Relaxed structures: SbPS4

Films of SbPS4 with (110) faces were cut to different thicknesses. Each has the bulk's composition, and bare surfaces. Indices refer to the conventional cell of the ordered crystal (C2221). The in-plane lattice was held at the bulk's, and all atoms relaxed.

The (110) surface of SbPS4 (C2221), 5.4 Å film, relaxed in HSE06 (our DFT code):
12
Lattice="9.9324 0 0 0 5.8054 0 0 0 17.0878" pbc="T T F"
S 8.86 5.545 6.726
S 3.034 3.26 7.042
Sb 9.705 3.223 7.168
S 5.636 5.636 7.646
S 7.412 2.472 7.753
P 7.565 0.438 8.214
P 2.598 2.795 8.874
S 2.446 0.761 9.335
S 0.67 3.402 9.441
Sb 4.739 0.01 9.92
S 8 5.779 10.046
S 3.894 3.494 10.361

The (110) surface of SbPS4 (C2221), 5.4 Å film, relaxed in PBEsol (our DFT code):
12
Lattice="9.8298 0 0 0 5.6529 0 0 0 17.0878" pbc="T T F"
S 8.906 5.621 6.832
S 2.885 3.138 7.002
Sb 9.649 3.199 7.199
S 5.574 5.58 7.58
S 7.292 2.607 7.851
P 7.471 0.566 8.231
P 2.557 2.582 8.856
S 2.377 0.541 9.237
S 0.659 3.221 9.507
Sb 4.734 5.602 9.889
S 7.8 0.011 10.086
S 3.991 3.18 10.256

The (110) surface of SbPS4 (C2221), 5.4 Å film, relaxed in r2SCAN (our DFT code):
12
Lattice="9.9301 0 0 0 5.7878 0 0 0 17.0878" pbc="T T F"
S 8.867 5.575 6.724
S 3.059 3.225 7.038
Sb 9.689 3.233 7.159
S 5.636 5.627 7.65
S 7.387 2.508 7.767
P 7.565 0.467 8.225
P 2.6 2.757 8.863
S 2.422 0.716 9.321
S 0.671 3.385 9.438
Sb 4.724 5.778 9.929
S 8.024 5.786 10.05
S 3.902 3.437 10.364

The (110) surface of SbPS4 (C2221), 5.4 Å film, relaxed in LDA (CP2K):
12
Lattice="9.6544 0 0 0 5.5989 0 0 0 17.0878" pbc="T T F"
S 8.692 5.476 6.687
S 2.968 3.166 7.11
Sb 9.472 3.121 7.183
S 5.444 5.39 7.589
S 7.113 2.498 7.755
P 7.342 0.476 8.154
P 2.515 2.643 8.933
S 2.285 0.62 9.333
S 0.616 3.327 9.499
Sb 4.645 5.596 9.905
S 7.795 5.552 9.978
S 3.865 3.241 10.401

The (110) surface of SbPS4 (C2221), 10.9 Å film, relaxed in HSE06 (our DFT code):
24
Lattice="9.9324 0 0 0 5.8054 0 0 0 22.5172" pbc="T T F"
S 9.103 1.569 6.599
S 7.737 4.5 6.603
S 5.822 1.859 7.423
S 1.338 4.665 7.417
P 7.715 2.691 7.561
Sb 9.156 5.495 8.399
S 4.248 4.92 9.025
S 2.658 2.156 9.219
P 2.299 4.192 9.196
S 8.123 3.006 9.51
Sb 5.094 2.647 9.67
S 1.266 4.859 10.732
S 6.232 5.796 11.785
Sb 0.128 2.203 12.847
S 3.157 1.844 13.007
P 7.266 0.658 13.322
S 7.624 2.694 13.298
S 9.214 5.736 13.492
Sb 4.19 5.16 14.118
P 2.748 2.159 14.956
S 6.304 0.185 15.1
S 0.856 2.991 15.094
S 2.771 0.35 15.914
S 4.137 3.281 15.918

The (110) surface of SbPS4 (C2221), 10.9 Å film, relaxed in PBEsol (our DFT code):
24
Lattice="9.8298 0 0 0 5.6529 0 0 0 22.5172" pbc="T T F"
S 9.038 1.459 6.842
S 7.575 4.37 6.904
S 1.25 4.399 7.695
S 5.763 1.614 7.824
P 7.619 2.532 7.8
Sb 9.017 5.288 8.755
S 4.181 4.788 9.204
P 2.303 3.968 9.431
S 2.686 1.944 9.523
S 8.058 2.844 9.792
Sb 5.18 2.529 10.09
S 1.222 4.672 11.003
S 6.137 0.05 11.514
Sb 0.265 2.193 12.427
S 3.143 1.879 12.725
S 7.601 2.779 12.994
P 7.218 0.754 13.087
S 9.096 5.587 13.314
Sb 4.102 5.087 13.762
P 2.704 2.19 14.717
S 0.848 3.109 14.694
S 6.165 0.324 14.823
S 2.66 0.352 15.613
S 4.123 3.263 15.675

The (110) surface of SbPS4 (C2221), 10.9 Å film, relaxed in r2SCAN (our DFT code):
24
Lattice="9.9301 0 0 0 5.7878 0 0 0 22.5172" pbc="T T F"
S 9.124 1.592 6.734
S 7.692 4.508 6.752
S 1.306 4.643 7.541
S 5.842 1.802 7.588
P 7.714 2.688 7.692
Sb 9.135 5.492 8.557
S 4.243 4.903 9.087
S 2.655 2.119 9.317
P 2.305 4.158 9.299
S 8.121 3.009 9.654
Sb 5.112 2.636 9.832
S 1.296 4.83 10.867
S 6.261 0.005 11.65
Sb 0.147 2.2 12.685
S 3.156 1.826 12.863
P 7.27 0.677 13.218
S 7.62 2.716 13.2
S 9.208 5.72 13.43
Sb 4.17 5.131 13.961
P 2.749 2.147 14.826
S 0.877 3.033 14.93
S 6.271 0.192 14.976
S 2.727 0.327 15.765
S 4.159 3.243 15.783

The (110) surface of SbPS4 (C2221), 10.9 Å film, relaxed in LDA (CP2K):
24
Lattice="9.6544 0 0 0 5.5989 0 0 0 22.5172" pbc="T T F"
S 8.919 1.49 6.911
S 7.376 4.354 6.98
P 7.473 2.523 7.847
S 1.209 4.365 7.75
S 5.669 1.544 7.907
Sb 8.833 5.283 8.827
S 4.135 4.714 9.179
P 2.274 3.916 9.456
S 2.593 1.9 9.57
S 7.907 2.828 9.843
Sb 5.13 2.475 10.187
S 1.237 4.65 11.05
S 6.064 0.027 11.467
Sb 0.302 2.202 12.33
S 3.079 1.849 12.674
S 7.42 2.777 12.947
P 7.102 0.761 13.061
S 8.962 5.562 13.338
Sb 4.005 4.993 13.691
S 0.842 3.134 14.611
P 2.646 2.155 14.67
S 6.036 0.312 14.767
S 2.549 0.324 15.537
S 4.091 3.187 15.606
